Computed properties of Mg4PdCu (I422)

Mg4PdCu was derived from Mg4PtCu (I422) by replacing Pt by Pd.

Structure relaxed by r2SCAN in our DFT code. Relaxed separately: the hybrid HSE06 (our DFT code), PBEsol (our DFT code) and the machine-learned potential PET-OMat-S.

Computing times, on virtual CPUs of a shared Intel Xeon server
Method | k-points | One run
r2SCAN (our DFT code) | 9×9×9 | 2.8 min on 1 CPU
r2SCAN (VASP) | 9×9×9 | not given
PBEsol (our DFT code) | 9×9×9 | 1.7 min on 1 CPU
r2SCAN+D3(BJ)-ATM+SOC (our DFT code) | 9×9×9 | 3.2 min on 2 CPUs
HSE06 (our DFT code) | 7×7×7 | 3.2 min on 4 CPUs
PET-OMat-S | n/a | under 1 s on 1 CPU
One run is the wall time to compute the 6-atom cell from scratch, at fixed geometry with those k-points, plus any analysis of its bands, orbitals and charges, which differs between methods.

HSE06 tends to make a metal's bands too wide and its moments too large, so a GGA is often nearer to measurement. The density of states is a broadened average over interpolated bands, and can be 20% or more from the value at the Fermi level itself.

Property | r2SCAN | HSE06 | PBEsol | PET-OMat-S
Formation energy (eV/atom) | −0.310 | −0.376 | −0.307 | −0.326
Volume per atom (Å³) | 18.27 | 18.61 | 18.14 | 18.62
Bulk modulus (GPa) | n/a | n/a | 64 | 58
Density of states at E_F (states/eV per atom) | 0.43 | 0.37 | 0.46 | n/a
Highest phonon at Γ (cm⁻¹) | 269 | 259 | 270 | 262

It has no band gap in r2SCAN. It has none in HSE06 either. With 13×13×13 k-points in place of 9×9×9, r2SCAN gives a density of states at E_F of 0.38 states/eV per atom. The force field EAM has no result, as it relaxes the crystal to another structure.

At 0 K, r2SCAN finds no imaginary vibration at the zone centre.

The crystal is tetragonal (I422). Its primitive cell in fractional coordinates:
a, b, c = 5.254, 5.254, 5.254 Å; α, β, γ = 105.25°, 105.25°, 118.3°
Mg 0.0784 0.5784 0.1568
Mg 0.5784 0.4216 0.5
Mg 0.4216 0.9216 0.8432
Mg 0.9216 0.0784 0.5
Cu 0.5 0.5 0
Pd 0 0 0